Magnetic moments of FeCoPdB (I-4)

The starting structure is that of Fe2NiB (I-4), with the Fe on one of its sites replaced by Co, and Ni replaced by Pd.

VASP relaxed the atoms and the lattice in PBE, with PBE PAW potentials (B, Fe_pv, Co, Pd), a 520 eV cutoff, Gaussian smearing of 0.1 eV and 7×7×7 k-points along the computed cell's own vectors. The spins are collinear and spin–orbit coupling is left out, so no moment has an orbital part. An atom's moment is the part within a sphere round it, so the atoms' moments needn't add up to the cell's. In a test, such moments on V to Ni lay typically 0.2 to 0.4 μB from measured ordered moments. In a test, a search of spin orders like the one below ended with antiparallel spins for three in four known antiferromagnets, and with parallel ones for seven in eight ferromagnets.

Computing times, on virtual CPUs of a shared server
Method | k-points | Work | Runs | Total CPU time
PBE (VASP) | 7×7×7 | 1 cell of 16 atoms, relaxed | 4 | 12 h
A total includes any relaxation, mostly from another method's geometry, and further runs for band edges, spin states, other properties or references, whose cells and meshes can differ.

The PBE formation energy is against the pure elements, each relaxed by the same method, and has no fitted corrections. In a test on known compounds, such values lay typically 0.05 eV per atom from measured enthalpies, and over 0.18 in one case of ten. It doesn't show whether the crystal is stable against other compounds.

Property | Method and value
Net spin moment of the 16-atom cell | PBE gives 14.06 μB
Formation energy | PBE gives −0.053 eV/atom
Volume | PBE gives 10.83 Å³ per atom

In PBE the state given has parallel spins, and no gap or one of under 0.1 eV. Its spins started with sizes of 3 μB on Fe and 2.5 μB on Co. The crystal was first relaxed from a start with parallel spins, and two other patterns of signs were then tried at that geometry. The first state is the one given. The nearest other had antiparallel spins that cancel, and lay 110 meV per atom of Co or Fe above it. An order that wasn't tried may lie lower. The relaxation kept the symmetry of the atoms and their starting spins. Any distortions of under 0.02 Å were then averaged out.

The crystal is tetragonal, I-4 (No. 82), with a = 8.846 Å, c = 4.430 Å. These and the sites are of the conventional cell, and the computed one has 16 atoms.

Element | Site | Position | Spin moment in PBE (μB)
B | 8g | 0.5397, 0.1898, 0.0003 | −0.08
Fe | 8g | 0.0812, 0.1047, 0.2406 | 2.65
Co | 8g | 0.0246, 0.6344, 0.0414 | 0.86
Pd | 8g | 0.3327, 0.2799, 0.2329 | 0.12